Relaxed structures: HfZrTiSe6

In HfZrTiSe6, every Ti atom was replaced by Sn or W. Each began in the structure of HfZrTiSe6, and the atoms and the lattice relaxed within its symmetry.

HfZrSnSe6 (P3m1), held on the lattice of HfZrTiSe6, relaxed in rev-vdW-DF2 (VASP):
{"group": "P3m1", "cell": {"a": 3.681, "c": 18.233}, "sites": [["Hf", "1a", 0, 0, 0.6678], ["Se", "1b", "1/3", "2/3", 0.2426], ["Se", "1b", "1/3", "2/3", 0.5801], ["Se", "1b", "1/3", "2/3", 0.9098], ["Se", "1c", "2/3", "1/3", 0.0884], ["Se", "1c", "2/3", "1/3", 0.4237], ["Se", "1c", "2/3", "1/3", 0.7555], ["Sn", "1a", 0, 0, 0.3331], ["Zr", "1a", 0, 0, 0.999]]}
